Computed properties of AlNbO4 (Cmcm)

AlNbO4 was derived from AlVO4 (Cmcm) by replacing V by Nb.

Method
Structure relaxed by r2SCAN in the program VASP. Also run on that structure: G0W0@r2SCAN (VASP). Relaxed separately: PBEsol (GPAW).

Computing times, on virtual CPUs of a shared Intel Xeon server
Method | k-points | One run
r2SCAN (VASP) | 6×6×4 | not given
PBEsol (GPAW) | 6×6×4 | 5 min on 2 CPUs
SCAN (GPAW) | 6×6×4 | 12 min on 4 CPUs
TASK (GPAW) | 6×6×4 | 11 min on 2 CPUs
HSE06 (Quantum ESPRESSO) | 3×3×3 | not given
DD-RSH-CAM (VASP) | 3×3×3 | not given
G0W0@r2SCAN (VASP) | 4×4×3 | not given
QSGW (VASP) | 2×2×2 | not given
RPA@r2SCAN (VASP) | n/a | not given
G0W0+BSE (VASP) | 6×6×5 | not given
One run is the wall time to compute the 12-atom cell from scratch, at fixed geometry with those k-points, plus any analysis of its bands, orbitals and charges, which differs between methods. One run of DD-RSH-CAM (VASP) leaves out the run for its permittivity. The time of a method with +BSE in its name includes its semilocal bands and screening, but not the run whose gap it borrows. The RPA's time for a cell covers about twenty starts of its program, on the primitive cell and several k-meshes, which count as one run.

The G0W0@r2SCAN gap is rough, as its basis and k-mesh aren't fully converged.

Properties
Property | r2SCAN | G0W0@r2SCAN | PBEsol
Band gap (eV) | 4.03 | 5.88 | 3.80
Formation energy (eV/atom) | −2.995 | n/a | −2.754
Volume per atom (Å³) | 11.74 | n/a | 11.76
Bulk modulus (GPa) | 106 | n/a | 99

In r2SCAN the gap is direct; the valence edge is mainly O p; the conduction edge is mainly Nb d and O p. QSGW tends to overestimate gaps. The self-consistent QSGW in the program VASP gives a band gap of 6.93 eV. Local-orbital BLYP in the program SIESTA disagrees on the volume per atom, giving 12.68 Å³. Excitons were added by the Bethe-Salpeter equation (G0W0+BSE, in VASP), on PBEsol bands moved rigidly to the gap of G0W0@r2SCAN. In tests, such excitons' binding energies lay up to 35% above those of published calculations. The ions are held still. In a polar crystal their screening weakens the real binding, at times severalfold if it is well under 1 eV. The equation's k-mesh and limited bands can put its refractive index 5% off, or 10% near the absorption edge. Too narrow a borrowed gap puts the excitons too low by as much, and an index too high. In G0W0+BSE, the lowest direct exciton's binding energy is 0.83 eV and the mean refractive index at 589 nm is 1.98. The binding energy counts from the smallest direct gap, and that exciton is dark or weak.

Experiment
A sample of this composition has been made, with a cell that fits C2/m (Powder Diffraction, 1991).

Stability
At 0 K, PBEsol finds no imaginary vibration at the zone centre. The RPA's numerical error is about 5 meV per atom in a crystal with a clear gap and 15 in one without, or at times three times that, so it doesn't resolve smaller differences. In RPA@r2SCAN (VASP), at the r2SCAN geometry, this crystal's formation energy from the elements is −2.873 eV/atom.

Structure
The crystal is orthorhombic (Cmcm). Its primitive cell in fractional coordinates:
a, b, c = 5.127, 5.127, 5.833 Å; α, β, γ = 90°, 90°, 113.26°
O 0.7817 0.2183 0.5121
O 0.2183 0.7817 0.4879
O 0.2183 0.7817 0.0121
O 0.7817 0.2183 0.9879
O 0.2409 0.212 0.75
O 0.7591 0.788 0.25
O 0.212 0.2409 0.25
O 0.788 0.7591 0.75
Al 0 0 0.5
Al 0 0 0
Nb 0.6498 0.3502 0.75
Nb 0.3502 0.6498 0.25